Relaxed structures: GaAlAs2

In GaAlAs2, one Ga atom in 9 was replaced by Si or Zn. All runs used one cell of 36 atoms, in which the atoms and the lattice relaxed.

GaAlAs2 (P-3m1), relaxed in r2SCAN:
{"group": "P-3m1", "cell": {"a": 3.782, "c": 6.03}, "sites": [["Al", "1b", 0, 0, 0.5], ["As", "2d", "1/3", "2/3", 0.258], ["Ga", "1a", 0, 0, 0]]}

GaAlAs2 (P-3m1), relaxed in PBEsol:
{"group": "P-3m1", "cell": {"a": 3.754, "c": 6.073}, "sites": [["Al", "1b", 0, 0, 0.5], ["As", "2d", "1/3", "2/3", 0.7426], ["Ga", "1a", 0, 0, 0]]}

Si substituting for Ga in GaAlAs2 (P-3m1), 1 in 9, relaxed in r2SCAN:
{"group": "R-3m", "cell": {"a": 11.312, "c": 18.118}, "sites": [["Al", "3b", 0, 0, 0.5], ["Al", "6c", 0, 0, 0.1702], ["Al", "18g", 0, 0.3326, 0.5], ["As", "18h", 0.1092, 0.2183, 0.9154], ["As", "18h", 0.1103, 0.5551, 0.9141], ["As", "18h", 0.1108, 0.2217, 0.5808], ["Ga", "6c", 0, 0, 0.3349], ["Ga", "18f", 0, 0.3322, 0], ["Si", "3a", 0, 0, 0]]}

Si substituting for Ga in GaAlAs2 (P-3m1), 1 in 9, relaxed in PBEsol:
{"group": "R-3m", "cell": {"a": 11.219, "c": 18.27}, "sites": [["Al", "3b", 0, 0, 0.5], ["Al", "6c", 0, 0, 0.169], ["Al", "18g", 0, 0.3335, 0.5], ["As", "18h", 0.109, 0.2179, 0.916], ["As", "18h", 0.1104, 0.5552, 0.9141], ["As", "18h", 0.1108, 0.2216, 0.5809], ["Ga", "6c", 0, 0, 0.3342], ["Ga", "18f", 0, 0.3326, 0], ["Si", "3a", 0, 0, 0]]}

Zn substituting for Ga in GaAlAs2 (P-3m1), 1 in 9, relaxed in r2SCAN:
{"group": "R-3m", "cell": {"a": 11.342, "c": 18.062}, "sites": [["Al", "3b", 0, 0, 0.5], ["Al", "6c", 0, 0, 0.1623], ["Al", "18g", 0, 0.3352, 0.5], ["As", "18h", 0.1103, 0.5552, 0.5816], ["As", "18h", 0.1104, 0.2208, 0.2471], ["As", "18h", 0.1106, 0.5553, 0.247], ["Ga", "6c", 0, 0, 0.332], ["Ga", "18f", 0, 0.3333, 0], ["Zn", "3a", 0, 0, 0]]}

Zn substituting for Ga in GaAlAs2 (P-3m1), 1 in 9, relaxed in PBEsol:
{"group": "R-3m", "cell": {"a": 11.264, "c": 18.153}, "sites": [["Al", "3b", 0, 0, 0.5], ["Al", "6c", 0, 0, 0.1628], ["Al", "18g", 0, 0.3355, 0.5], ["As", "18h", 0.1103, 0.2206, 0.2469], ["As", "18h", 0.1107, 0.5554, 0.2472], ["As", "18h", 0.1108, 0.5554, 0.5823], ["Ga", "6c", 0, 0, 0.3326], ["Ga", "18f", 0, 0.3341, 0], ["Zn", "3a", 0, 0, 0]]}
